Relaxed structures from a DFT study of 2H-WS2 (P63/mmc) with Cl on 6.25% of the S sites (2.3×10²¹ cm⁻³); bulk layered crystal, periodic array of neutral dopants, at the undoped r2SCAN+rVV10 lattice

They can include metastable forms, forms that only their symmetry keeps from distorting, and reference structures, such as a clean host or a free molecule. Many lattices were held, and may come from another functional.

A doped cell (W8S15Cl), relaxed in r2SCAN+rVV10 on the undoped crystal's lattice:
{"group": "P3m1", "cell": {"a": 6.341, "c": 12.494}, "sites": [["Cl", "1a", 0, 0, 0.3862], ["S", "1a", 0, 0, 0.1273], ["S", "1b", "1/3", "2/3", 0.6247], ["S", "1b", "1/3", "2/3", 0.8758], ["S", "3d", 0.0012, 0.5006, 0.3753], ["S", "3d", 0.3332, 0.1666, 0.8757], ["S", "3d", 0.3334, 0.1667, 0.6248], ["S", "3d", 0.5012, 0.0024, 0.1231], ["W", "1a", 0, 0, 0.7502], ["W", "1b", "1/3", "2/3", 0.2492], ["W", "3d", 0.0003, 0.5001, 0.7503], ["W", "3d", 0.3404, 0.1702, 0.249]]}
